Computed properties of AlInGa2Sb4 (P3m1)

This crystal was modelled from InGaSb2 (P3m1; itself made from GaN by substitution) by making a 1 + 1 superlattice of In and Al (0001) planes.

Structure relaxed by PBE in the program VASP. Relaxed separately: the machine-learned potential PET-OMat-S.

Computing times, on virtual CPUs of a shared server
Method | k-points | One run
PBE (VASP) | 6×6×2 | not given
HSE06 (PySCF) | 4×4×1 | 2.1 h on 1 CPU
PET-OMat-S | n/a | under 1 s on 1 CPU
One run is the wall time to compute the 8-atom cell from scratch, at fixed geometry with those k-points, plus any analysis of its bands, orbitals and charges, which differs between methods.

The crystal is trigonal (P3m1). Its primitive cell in JSON:
{"lattice_angstrom": [[4.4608, 0.0, 0.0], [-2.2304, 3.8631, 0.0], [0.0, 0.0, 14.7023]], "species": ["Ga", "Ga", "Al", "In", "Sb", "Sb", "Sb", "Sb"], "fractional": [[0.0, 0.0, 0.2439], [0.0, 0.0, 0.756], [0.6667, 0.3333, 0.9997], [0.6667, 0.3333, 0.502], [0.0, 0.0, 0.4271], [0.0, 0.0, 0.9403], [0.6667, 0.3333, 0.1842], [0.6667, 0.3333, 0.6967]]}

Al has 4 Sb at 2.71 to 2.72 Å; In has 4 Sb at 2.80 to 2.86 Å; Ga has 4 Sb at 2.69 to 2.72 Å.

Formation energy (eV/atom): PBE gives −0.122, PET-OMat-S gives −0.117
Volume per atom (Å³): PBE gives 31.67, PET-OMat-S gives 31.73
Bulk modulus (GPa): PET-OMat-S gives 42

It has no band gap in PBE. mBJ in the program VASP has no result, as it failed a test of convergence.

At 0 K, PET-OMat-S finds no imaginary vibration in a supercell of 32 atoms.